Relaxed structures: Na5Cl4Br

Films of Na5Cl4Br with (11-20) faces were cut to different thicknesses. Each has the bulk's composition, and bare surfaces. Indices refer to the conventional cell of the ordered crystal (R-3m). On the cubic axes of the simpler crystal in which Cl and Br aren't told apart, (11-20) is of the type {110}. The in-plane lattice was held at the bulk's, and all atoms relaxed.

The (11-20) surface of Na5Cl4Br (R-3m), 4.0 Å film, relaxed in PBEsol (Quantum ESPRESSO):
20
Lattice="16.5521 0 0 -0.9731 6.883 0 0 0 15.0067" pbc="T T F"
Br 8.276 0 6.278
Cl 1.439 1.399 6.49
Cl 11.254 2.696 6.515
Cl 4.325 4.187 6.515
Cl 14.14 5.484 6.49
Na 13.189 0.653 6.796
Na 6.239 2.167 6.787
Na -0.487 3.442 6.809
Na 9.34 4.716 6.787
Na 2.39 6.23 6.796
Na 0 0 8.198
Na 9.826 1.275 8.22
Na 2.876 2.789 8.211
Na 12.702 4.094 8.211
Na 5.753 5.608 8.22
Cl 4.812 0.746 8.491
Cl 14.626 2.042 8.517
Cl 0.953 4.841 8.517
Cl 10.767 6.137 8.491
Br 7.789 3.441 8.729

The (11-20) surface of Na5Cl4Br (R-3m), 6.0 Å film, relaxed in PBEsol (Quantum ESPRESSO):
30
Lattice="16.5521 0 0 -0.9731 6.883 0 0 0 17.0134" pbc="T T F"
Br 8.276 0 6.356
Cl 1.438 1.388 6.546
Cl 14.141 5.495 6.546
Na 6.165 2.144 6.589
Cl 11.308 2.7 6.552
Cl 4.271 4.183 6.552
Na 9.414 4.739 6.589
Na 13.201 0.654 6.68
Na -0.487 3.442 6.663
Na 2.378 6.229 6.68
Na 0 0 8.507
Cl 4.816 0.739 8.507
Na 9.828 1.33 8.507
Cl 14.641 2.051 8.507
Na 2.861 2.78 8.507
Br 7.789 3.441 8.507
Na 12.718 4.103 8.507
Cl 0.938 4.832 8.507
Na 5.751 5.553 8.507
Cl 10.762 6.144 8.507
Na 13.201 0.654 10.334
Na 2.378 6.229 10.334
Na 6.165 2.144 10.425
Na -0.487 3.442 10.35
Na 9.414 4.739 10.425
Cl 1.438 1.388 10.467
Cl 11.308 2.7 10.461
Cl 4.271 4.183 10.461
Cl 14.141 5.495 10.467
Br 8.276 0 10.657

The (11-20) surface of Na5Cl4Br (R-3m), 8.0 Å film, relaxed in PBEsol (Quantum ESPRESSO):
40
Lattice="16.5521 0 0 -0.9731 6.883 0 0 0 19.0201" pbc="T T F"
Br 8.276 0 6.273
Cl 1.432 1.39 6.536
Cl 11.318 2.719 6.515
Cl 4.261 4.164 6.515
Cl 14.147 5.493 6.536
Na 6.176 2.125 6.643
Na 9.403 4.758 6.643
Na 13.213 0.659 6.748
Na 2.366 6.224 6.748
Na -0.487 3.442 6.753
Na 9.836 1.337 8.32
Na 5.742 5.546 8.32
Na 0 0 8.39
Na 2.876 2.773 8.398
Na 12.703 4.11 8.398
Cl 4.816 0.726 8.525
Br 7.789 3.441 8.536
Cl 10.763 6.157 8.525
Cl 14.629 2.054 8.558
Cl 0.95 4.829 8.558
Br 8.276 0 10.484
Cl 1.437 1.388 10.463
Cl 11.249 2.715 10.495
Cl 4.33 4.168 10.495
Cl 14.142 5.495 10.463
Na 13.19 0.668 10.622
Na -0.487 3.442 10.63
Na 2.389 6.215 10.622
Na 6.229 2.104 10.7
Na 9.35 4.779 10.7
Na 0 0 12.267
Na 2.853 2.783 12.272
Na 12.726 4.1 12.272
Na 9.889 1.316 12.377
Na 5.69 5.567 12.377
Cl 4.747 0.723 12.505
Cl 14.634 2.051 12.484
Cl 0.945 4.832 12.484
Cl 10.832 6.16 12.505
Br 7.789 3.441 12.747
